Crystal record: HfRh (Cmcm)

HfRh was modelled from HfPd (Cmcm) by replacing Pd by Rh.

How was it computed?
Our DFT code relaxed the cell in r2SCAN, with our DFT code's soft PAW datasets, plane waves to 500 eV, Gaussian smearing of 0.1 eV. A copy was also relaxed with PBEsol (our DFT code).

Computing times, on virtual CPUs of a shared AMD EPYC server
Method | k-points | One run
r2SCAN (our DFT code) | 12×12×9 | 70 s on 1 CPU
PBEsol (our DFT code) | 12×12×9 | 42 s on 1 CPU
r2SCAN-L (VASP) | 12×12×9 | not given
r2SCAN+rVV10 (our DFT code) | 12×12×9 | 42 s on 1 CPU
HSE06 (our DFT code) | 10×10×7 | 46 s on 6 CPUs
PBEsol+DMFT (w2dynamics) | 12×8×12 | not given
One run is the wall time to compute the 4-atom cell from scratch, at fixed geometry with those k-points, plus any analysis of its bands, orbitals and charges, which differs between methods. DMFT's k-points and times are for primitive cells, which can have fewer atoms, and one run covers its bands and all the iterations of its loop.

The plasma energy is the unscreened one, from the bands' slopes on the Fermi surface, which was sampled on a fine grid of its own, and not on the k-mesh. It is not the plasmon's energy, which is shifted by transitions between bands. Among metals that have been measured, Drude fits to optical data mostly come within 10% of such values for simple and noble metals. They are up to about 40% lower for transition metals and their compounds, and lower still for strongly correlated ones. The mean over directions is a root mean square. Spin-orbit coupling can matter with Hf: in tests on metals with 5d elements, it lowered the plasma energy by 5% typically and 17% at most. The product ρλ of resistivity and mean free path follows from the Fermi surface alone, which was sampled on a fine grid of its own, and not on the k-mesh. It assumes one mean free path λ for all electrons, and gives neither ρ nor λ by itself. The smaller it is, the less resistivity a thin film's or wire's surfaces add. As a guide to real films it is rough: among metals that have been measured, fits to resistivity against thickness match it for some, and are larger for most, at times tenfold. The mean over directions is a harmonic one. Spin-orbit coupling can matter with Hf: in tests on W and Pt, it raised ρλ by 10 to 25%.

Where are the atoms?
{"space_group": "Cmcm (No. 63)", "abc_angstrom": [3.143, 10.006, 4.46], "angles": [90, 90, 90], "sites": [["Rh", "4c", 0, 0.5929, 0.25], ["Hf", "4c", 0, 0.1412, 0.75]]}

What is known of its stability?
At 0 K, PBEsol finds almost no stiffness against one strain.

What does the calculation predict?
Property | r2SCAN | PBEsol
Formation energy (eV/atom) | −0.900 | −0.830
Volume per atom (Å³) | 17.53 | 17.22
Drude plasma energy (mean over directions), in eV | 4.31 | 4.30
Resistivity times mean free path, ρλ (mean over directions), in 10⁻¹⁶ Ω m² | 13.5 | 13.1

It has no band gap in r2SCAN, and the states at the Fermi level are mainly Hf d and Rh d. It has none in HSE06 either. Dynamical mean-field theory (PBEsol+DMFT in w2dynamics; U = 4.5 eV and J = 0.67 eV on Rh d) describes the paramagnet at 600 K. Such results depend on U and J. The paramagnet is a Fermi liquid. It has a mass enhancement of 1.0 and no large unscreened d moment.

What has been measured?
A sample of this composition has been made, with a cell that fits Pm-3m (quoted by İyigör et al., 2017).